Relaxed structures: LiBaSb

In LiBaSb, one Li atom in 8 was replaced by Na or Zn. All runs used one cell of 24 atoms, in which the atoms and the lattice relaxed.

LiBaSb (P63/mmc), relaxed in MS1 (VASP):
{"group": "P6_3/mmc", "cell": {"a": 4.913, "c": 9.232}, "sites": [["Ba", "2a", 0, 0, 0], ["Li", "2c", "1/3", "2/3", 0.25], ["Sb", "2d", "1/3", "2/3", 0.75]]}

Na substituting for Li in LiBaSb (P63/mmc), 1 in 8, relaxed in r2SCAN (our DFT code):
{"group": "P-6m2", "cell": {"a": 9.94, "c": 9.14}, "sites": [["Ba", "2h", "1/3", "2/3", 0.2492], ["Ba", "6n", 0.3358, 0.1679, 0.2495], ["Li", "1e", "2/3", "1/3", 0], ["Li", "3j", 0.1666, 0.3332, 0], ["Li", "3k", 0.0015, 0.5007, 0.5], ["Na", "1b", 0, 0, 0.5], ["Sb", "1a", 0, 0, 0], ["Sb", "1f", "2/3", "1/3", 0.5], ["Sb", "3j", 0.5007, 0.0015, 0], ["Sb", "3k", 0.1725, 0.345, 0.5]]}

Na substituting for Li in LiBaSb (P63/mmc), 1 in 8, relaxed in PBEsol (our DFT code):
{"group": "P-6m2", "cell": {"a": 9.852, "c": 8.886}, "sites": [["Ba", "2h", "1/3", "2/3", 0.2516], ["Ba", "6n", 0.3358, 0.1679, 0.2504], ["Li", "1f", "2/3", "1/3", 0.5], ["Li", "3j", 0.0011, 0.5005, 0], ["Li", "3k", 0.1665, 0.3331, 0.5], ["Na", "1a", 0, 0, 0], ["Sb", "1b", 0, 0, 0.5], ["Sb", "1e", "2/3", "1/3", 0], ["Sb", "3j", 0.1729, 0.3458, 0], ["Sb", "3k", 0.5008, 0.0016, 0.5]]}

Na substituting for Li in LiBaSb (P63/mmc), 1 in 8, relaxed in MS1 (VASP):
{"group": "P-6m2", "cell": {"a": 9.926, "c": 9.181}, "sites": [["Ba", "2h", "1/3", "2/3", 0.2505], ["Ba", "6n", 0.3361, 0.1681, 0.2507], ["Li", "1f", "2/3", "1/3", 0.5], ["Li", "3j", 0.0015, 0.5007, 0], ["Li", "3k", 0.1667, 0.3334, 0.5], ["Na", "1a", 0, 0, 0], ["Sb", "1b", 0, 0, 0.5], ["Sb", "1e", "2/3", "1/3", 0], ["Sb", "3j", 0.1729, 0.3458, 0], ["Sb", "3k", 0.5007, 0.0015, 0.5]]}

Na substituting for Li in LiBaSb (P63/mmc), 1 in 8, relaxed in LDA (SIESTA):
{"group": "P-6m2", "cell": {"a": 9.757, "c": 8.772}, "sites": [["Ba", "2h", "1/3", "2/3", 0.2518], ["Ba", "6n", 0.3355, 0.1678, 0.2504], ["Li", "1f", "2/3", "1/3", 0.5], ["Li", "3j", 0.0007, 0.5003, 0], ["Li", "3k", 0.1665, 0.3331, 0.5], ["Na", "1a", 0, 0, 0], ["Sb", "1b", 0, 0, 0.5], ["Sb", "1e", "2/3", "1/3", 0], ["Sb", "3j", 0.1726, 0.3451, 0], ["Sb", "3k", 0.5008, 0.0017, 0.5]]}

Zn substituting for Li in LiBaSb (P63/mmc), 1 in 8, spin-polarized, relaxed in r2SCAN (our DFT code) (doubtful):
{"group": "P-6m2", "cell": {"a": 9.755, "c": 9.296}, "sites": [["Ba", "2h", "1/3", "2/3", 0.2445], ["Ba", "6n", 0.3304, 0.1652, 0.2483], ["Li", "1e", "2/3", "1/3", 0], ["Li", "3j", 0.1666, 0.3333, 0], ["Li", "3k", 0.502, 0.0041, 0.5], ["Sb", "1a", 0, 0, 0], ["Sb", "1f", "2/3", "1/3", 0.5], ["Sb", "3j", 0.0011, 0.5006, 0], ["Sb", "3k", 0.1652, 0.3305, 0.5], ["Zn", "1b", 0, 0, 0.5]]}

Zn substituting for Li in LiBaSb (P63/mmc), 1 in 8, spin-polarized, relaxed in PBEsol (our DFT code):
{"group": "P-6m2", "cell": {"a": 9.695, "c": 8.975}, "sites": [["Ba", "2h", "1/3", "2/3", 0.2548], ["Ba", "6n", 0.3329, 0.1664, 0.2519], ["Li", "1f", "2/3", "1/3", 0.5], ["Li", "3j", 0.5018, 0.0037, 0], ["Li", "3k", 0.1664, 0.3327, 0.5], ["Sb", "1b", 0, 0, 0.5], ["Sb", "1e", "2/3", "1/3", 0], ["Sb", "3j", 0.1648, 0.3297, 0], ["Sb", "3k", 0.0007, 0.5004, 0.5], ["Zn", "1a", 0, 0, 0]]}

Zn substituting for Li in LiBaSb (P63/mmc), 1 in 8, spin-polarized, relaxed in MS1 (VASP):
{"group": "P-6m2", "cell": {"a": 9.733, "c": 9.356}, "sites": [["Ba", "2h", "1/3", "2/3", 0.2436], ["Ba", "6n", 0.3299, 0.1649, 0.2486], ["Li", "1e", "2/3", "1/3", 0], ["Li", "3j", 0.1672, 0.3344, 0], ["Li", "3k", 0.5013, 0.0027, 0.5], ["Sb", "1a", 0, 0, 0], ["Sb", "1f", "2/3", "1/3", 0.5], ["Sb", "3j", 0.001, 0.5005, 0], ["Sb", "3k", 0.1657, 0.3313, 0.5], ["Zn", "1b", 0, 0, 0.5]]}

Zn substituting for Li in LiBaSb (P63/mmc), 1 in 8, spin-polarized, relaxed in LDA (SIESTA) (doubtful):
{"group": "P-6m2", "cell": {"a": 9.626, "c": 8.788}, "sites": [["Ba", "2h", "1/3", "2/3", 0.2534], ["Ba", "6n", 0.3331, 0.1665, 0.2522], ["Li", "1f", "2/3", "1/3", 0.5], ["Li", "3j", 0.5019, 0.0038, 0], ["Li", "3k", 0.1665, 0.3329, 0.5], ["Sb", "1b", 0, 0, 0.5], ["Sb", "1e", "2/3", "1/3", 0], ["Sb", "3j", 0.1648, 0.3296, 0], ["Sb", "3k", 0.0006, 0.5003, 0.5], ["Zn", "1a", 0, 0, 0]]}
